Relaxed structures: MoSn4S10

Hydrostatic pressure was applied to MoSn4S10. The atoms and the lattice relaxed at each pressure.

MoSn4S10 (P-3m1), at 2 GPa, relaxed in rVV10:
{"group": "P-3m1", "cell": {"a": 3.635, "c": 28.141}, "sites": [["Mo", "1b", 0, 0, 0.5], ["S", "2d", "1/3", "2/3", 0.1558], ["S", "2d", "1/3", "2/3", 0.3596], ["S", "2d", "1/3", "2/3", 0.5489], ["S", "2d", "1/3", "2/3", 0.748], ["S", "2d", "1/3", "2/3", 0.9519], ["Sn", "2c", 0, 0, 0.1019], ["Sn", "2c", 0, 0, 0.3058]]}

MoSn4S10 (P-3m1), at 4 GPa, relaxed in rVV10:
{"group": "P-3m1", "cell": {"a": 3.611, "c": 27.514}, "sites": [["Mo", "1b", 0, 0, 0.5], ["S", "2d", "1/3", "2/3", 0.1569], ["S", "2d", "1/3", "2/3", 0.3605], ["S", "2d", "1/3", "2/3", 0.5501], ["S", "2d", "1/3", "2/3", 0.7495], ["S", "2d", "1/3", "2/3", 0.9531], ["Sn", "2c", 0, 0, 0.1019], ["Sn", "2c", 0, 0, 0.3055]]}

MoSn4S10 (P-3m1), at 6 GPa, relaxed in rVV10:
{"group": "P-3m1", "cell": {"a": 3.589, "c": 27.052}, "sites": [["Mo", "1b", 0, 0, 0.5], ["S", "2d", "1/3", "2/3", 0.1577], ["S", "2d", "1/3", "2/3", 0.3612], ["S", "2d", "1/3", "2/3", 0.551], ["S", "2d", "1/3", "2/3", 0.7505], ["S", "2d", "1/3", "2/3", 0.954], ["Sn", "2c", 0, 0, 0.1018], ["Sn", "2c", 0, 0, 0.3054]]}
